Relaxed structures: HfPo

Films of HfPo with (001) faces were cut to different thicknesses. Each has the bulk's composition, and bare surfaces. The in-plane lattice was held at the bulk's, and all atoms relaxed.

HfPo (Fm-3m), relaxed in GAM (VASP):
{"group": "Fm-3m", "cell": {"a": 6.068}, "sites": [["Hf", "4a", 0, 0, 0], ["Po", "4b", 0, 0, 0.5]]}

The (001) surface of HfPo (Fm-3m), 5.9 Å film, relaxed in r2SCAN (our DFT code):
4
Lattice="4.2472 0 0 0 4.2472 0 0 0 15.9732" pbc="T T F"
Po 0 0 5.847
Hf 2.124 2.124 7.143
Hf 0 0 8.83
Po 2.124 2.124 10.126

The (001) surface of HfPo (Fm-3m), 5.9 Å film, relaxed in PBEsol (VASP):
4
Lattice="4.2047 0 0 0 4.2047 0 0 0 15.9732" pbc="T T F"
Po 0 0 5.869
Hf 2.102 2.102 7.156
Hf 0 0 8.818
Po 2.102 2.102 10.104

The (001) surface of HfPo (Fm-3m), 5.9 Å film, relaxed in GAM (VASP):
4
Lattice="4.2901 0 0 0 4.2901 0 0 0 15.9732" pbc="T T F"
Po 0 0 5.692
Hf 2.145 2.145 7.243
Hf 0 0 8.73
Po 2.145 2.145 10.281

The (001) surface of HfPo (Fm-3m), 8.9 Å film, relaxed in r2SCAN (our DFT code):
6
Lattice="4.2472 0 0 0 4.2472 0 0 0 18.9464" pbc="T T F"
Po 0 0 6.071
Hf 2.124 2.124 6.763
Hf 0 0 9.473
Po 2.124 2.124 9.473
Hf 2.124 2.124 12.183
Po 0 0 12.875

The (001) surface of HfPo (Fm-3m), 8.9 Å film, relaxed in PBEsol (VASP):
6
Lattice="4.2047 0 0 0 4.2047 0 0 0 18.9464" pbc="T T F"
Po 0 0 6.158
Hf 2.102 2.102 6.764
Hf 0 0 9.473
Po 2.102 2.102 9.473
Hf 2.102 2.102 12.183
Po 0 0 12.788

The (001) surface of HfPo (Fm-3m), 8.9 Å film, relaxed in GAM (VASP):
6
Lattice="4.2901 0 0 0 4.2901 0 0 0 18.9464" pbc="T T F"
Po 0 0 5.951
Hf 2.145 2.145 6.78
Hf 0 0 9.473
Po 2.145 2.145 9.473
Hf 2.145 2.145 12.167
Po 0 0 12.996

The (001) surface of HfPo (Fm-3m), 11.9 Å film, relaxed in r2SCAN (our DFT code):
8
Lattice="4.2472 0 0 0 4.2472 0 0 0 21.9196" pbc="T T F"
Po 0 0 5.4
Hf 2.124 2.124 6.681
Hf 0 0 8.391
Po 2.124 2.124 9.672
Po 0 0 12.248
Hf 2.124 2.124 13.528
Hf 0 0 15.239
Po 2.124 2.124 16.519

The (001) surface of HfPo (Fm-3m), 11.9 Å film, relaxed in PBEsol (VASP):
8
Lattice="4.2047 0 0 0 4.2047 0 0 0 21.9196" pbc="T T F"
Po 0 0 5.597
Hf 2.102 2.102 6.869
Hf 0 0 8.562
Po 2.102 2.102 9.844
Po 0 0 12.076
Hf 2.102 2.102 13.358
Hf 0 0 15.05
Po 2.102 2.102 16.322

The (001) surface of HfPo (Fm-3m), 11.9 Å film, relaxed in GAM (VASP):
8
Lattice="4.2901 0 0 0 4.2901 0 0 0 21.9196" pbc="T T F"
Po 0 0 5.278
Hf 2.145 2.145 6.744
Hf 0 0 8.339
Po 2.145 2.145 9.835
Po 0 0 12.085
Hf 2.145 2.145 13.58
Hf 0 0 15.175
Po 2.145 2.145 16.642
